Relaxed structures: RhCoP

In RhCoP, every Rh atom was replaced by Cu, Ag or Au. Each began in the structure of RhCoP, and the atoms and the lattice relaxed within its symmetry.

RhCoP (P4/nmm), relaxed in LDA (VASP):
{"group": "P4/nmm", "origin": 2, "cell": {"a": 3.474, "c": 5.677}, "sites": [["Co", "2a", 0.25, 0.75, 0], ["P", "2c", 0.25, 0.25, 0.2362], ["Rh", "2c", 0.25, 0.25, 0.6296]]}

RhCoP (P4/nmm), relaxed in SOGGA (VASP):
{"group": "P4/nmm", "origin": 2, "cell": {"a": 3.475, "c": 5.698}, "sites": [["Co", "2a", 0.25, 0.75, 0], ["P", "2c", 0.25, 0.25, 0.2376], ["Rh", "2c", 0.25, 0.25, 0.63]]}

RhCoP (P4/nmm), relaxed in HSE06 (our DFT code):
{"group": "P4/nmm", "origin": 2, "cell": {"a": 3.475, "c": 5.709}, "sites": [["Co", "2a", 0.25, 0.75, 0], ["P", "2c", 0.25, 0.25, 0.2362], ["Rh", "2c", 0.25, 0.25, 0.6261]]}

CuCoP (P4/nmm), spin-polarized, relaxed in PBEsol (our DFT code):
{"group": "P4/nmm", "origin": 2, "cell": {"a": 3.559, "c": 5.469}, "sites": [["Co", "2a", 0.25, 0.75, 0], ["Cu", "2c", 0.25, 0.25, 0.6523], ["P", "2c", 0.25, 0.25, 0.243]]}

CuCoP (P4/nmm), spin-polarized, relaxed in LDA (VASP):
{"group": "P4/nmm", "origin": 2, "cell": {"a": 3.537, "c": 5.421}, "sites": [["Co", "2a", 0.25, 0.75, 0], ["Cu", "2c", 0.25, 0.25, 0.6544], ["P", "2c", 0.25, 0.25, 0.244]]}

CuCoP (P4/nmm), spin-polarized, relaxed in SOGGA (VASP):
{"group": "P4/nmm", "origin": 2, "cell": {"a": 3.539, "c": 5.467}, "sites": [["Co", "2a", 0.25, 0.75, 0], ["Cu", "2c", 0.25, 0.25, 0.6531], ["P", "2c", 0.25, 0.25, 0.2438]]}

CuCoP (P4/nmm), spin-polarized, relaxed in r2SCAN+rVV10 (our DFT code):
{"group": "P4/nmm", "origin": 2, "cell": {"a": 3.584, "c": 5.452}, "sites": [["Co", "2a", 0.25, 0.75, 0], ["Cu", "2c", 0.25, 0.25, 0.6526], ["P", "2c", 0.25, 0.25, 0.2406]]}

CuCoP (P4/nmm), spin-polarized, relaxed in HSE06 (our DFT code):
{"group": "P4/nmm", "origin": 2, "cell": {"a": 3.665, "c": 5.373}, "sites": [["Co", "2a", 0.25, 0.75, 0], ["Cu", "2c", 0.25, 0.25, 0.652], ["P", "2c", 0.25, 0.25, 0.2273]]}

AgCoP (P4/nmm), spin-polarized, relaxed in PBEsol (our DFT code):
{"group": "P4/nmm", "origin": 2, "cell": {"a": 3.719, "c": 5.836}, "sites": [["Ag", "2c", 0.25, 0.25, 0.6335], ["Co", "2a", 0.25, 0.75, 0], ["P", "2c", 0.25, 0.25, 0.2072]]}

AgCoP (P4/nmm), spin-polarized, relaxed in LDA (VASP) (doubtful):
{"group": "P4/nmm", "origin": 2, "cell": {"a": 3.69, "c": 5.773}, "sites": [["Ag", "2c", 0.25, 0.25, 0.6346], ["Co", "2a", 0.25, 0.75, 0], ["P", "2c", 0.25, 0.25, 0.2089]]}

AgCoP (P4/nmm), spin-polarized, relaxed in SOGGA (VASP):
{"group": "P4/nmm", "origin": 2, "cell": {"a": 3.698, "c": 5.813}, "sites": [["Ag", "2c", 0.25, 0.25, 0.6357], ["Co", "2a", 0.25, 0.75, 0], ["P", "2c", 0.25, 0.25, 0.2095]]}

AgCoP (P4/nmm), spin-polarized, relaxed in r2SCAN+rVV10 (our DFT code):
{"group": "P4/nmm", "origin": 2, "cell": {"a": 3.755, "c": 5.861}, "sites": [["Ag", "2c", 0.25, 0.25, 0.6297], ["Co", "2a", 0.25, 0.75, 0], ["P", "2c", 0.25, 0.25, 0.2011]]}

AgCoP (P4/nmm), spin-polarized, relaxed in HSE06 (our DFT code):
{"group": "P4/nmm", "origin": 2, "cell": {"a": 3.834, "c": 5.723}, "sites": [["Ag", "2c", 0.25, 0.25, 0.6323], ["Co", "2a", 0.25, 0.75, 0], ["P", "2c", 0.25, 0.25, 0.1908]]}

AuCoP (P4/nmm), unstable to distortion according to a learned potential, relaxed in PBEsol (our DFT code):
{"group": "P4/nmm", "origin": 2, "cell": {"a": 3.79, "c": 5.645}, "sites": [["Au", "2c", 0.25, 0.25, 0.6307], ["Co", "2a", 0.25, 0.75, 0], ["P", "2c", 0.25, 0.25, 0.2075]]}

AuCoP (P4/nmm), unstable to distortion according to a learned potential, relaxed in LDA (VASP):
{"group": "P4/nmm", "origin": 2, "cell": {"a": 3.77, "c": 5.601}, "sites": [["Au", "2c", 0.25, 0.25, 0.6325], ["Co", "2a", 0.25, 0.75, 0], ["P", "2c", 0.25, 0.25, 0.2077]]}

AuCoP (P4/nmm), unstable to distortion according to a learned potential, relaxed in SOGGA (VASP):
{"group": "P4/nmm", "origin": 2, "cell": {"a": 3.757, "c": 5.646}, "sites": [["Au", "2c", 0.25, 0.25, 0.6335], ["Co", "2a", 0.25, 0.75, 0], ["P", "2c", 0.25, 0.25, 0.2112]]}

AuCoP (P4/nmm), unstable to distortion according to a learned potential, relaxed in r2SCAN+rVV10 (our DFT code):
{"group": "P4/nmm", "origin": 2, "cell": {"a": 3.857, "c": 5.549}, "sites": [["Au", "2c", 0.25, 0.25, 0.6289], ["Co", "2a", 0.25, 0.75, 0], ["P", "2c", 0.25, 0.25, 0.1993]]}

AuCoP (P4/nmm), unstable to distortion according to a learned potential, relaxed in HSE06 (our DFT code):
{"group": "P4/nmm", "origin": 2, "cell": {"a": 3.917, "c": 5.409}, "sites": [["Au", "2c", 0.25, 0.25, 0.6293], ["Co", "2a", 0.25, 0.75, 0], ["P", "2c", 0.25, 0.25, 0.1882]]}

AuCoP (P4/nmm), held on the lattice of RhCoP, relaxed in r2SCAN (our DFT code):
{"group": "P4/nmm", "origin": 2, "cell": {"a": 3.515, "c": 5.708}, "sites": [["Au", "2c", 0.25, 0.25, 0.6295], ["Co", "2a", 0.25, 0.75, 0], ["P", "2c", 0.25, 0.25, 0.2168]]}

AuCoP (P4/nmm), held on the lattice of RhCoP, relaxed in PBEsol (our DFT code):
{"group": "P4/nmm", "origin": 2, "cell": {"a": 3.494, "c": 5.7}, "sites": [["Au", "2c", 0.25, 0.25, 0.6312], ["Co", "2a", 0.25, 0.75, 0], ["P", "2c", 0.25, 0.25, 0.2193]]}

AuCoP (P4/nmm), held on the lattice of RhCoP, relaxed in LDA (VASP):
{"group": "P4/nmm", "origin": 2, "cell": {"a": 3.474, "c": 5.677}, "sites": [["Au", "2c", 0.25, 0.25, 0.6318], ["Co", "2a", 0.25, 0.75, 0], ["P", "2c", 0.25, 0.25, 0.2195]]}

AuCoP (P4/nmm), held on the lattice of RhCoP, relaxed in SOGGA (VASP):
{"group": "P4/nmm", "origin": 2, "cell": {"a": 3.475, "c": 5.699}, "sites": [["Au", "2c", 0.25, 0.25, 0.6327], ["Co", "2a", 0.25, 0.75, 0], ["P", "2c", 0.25, 0.25, 0.2212]]}

AuCoP (P4/nmm), held on the lattice of RhCoP, relaxed in r2SCAN+rVV10 (our DFT code):
{"group": "P4/nmm", "origin": 2, "cell": {"a": 3.502, "c": 5.701}, "sites": [["Au", "2c", 0.25, 0.25, 0.63], ["Co", "2a", 0.25, 0.75, 0], ["P", "2c", 0.25, 0.25, 0.2176]]}

AuCoP (P4/nmm), held on the lattice of RhCoP, relaxed in HSE06 (our DFT code):
{"group": "P4/nmm", "origin": 2, "cell": {"a": 3.475, "c": 5.708}, "sites": [["Au", "2c", 0.25, 0.25, 0.6283], ["Co", "2a", 0.25, 0.75, 0], ["P", "2c", 0.25, 0.25, 0.2158]]}
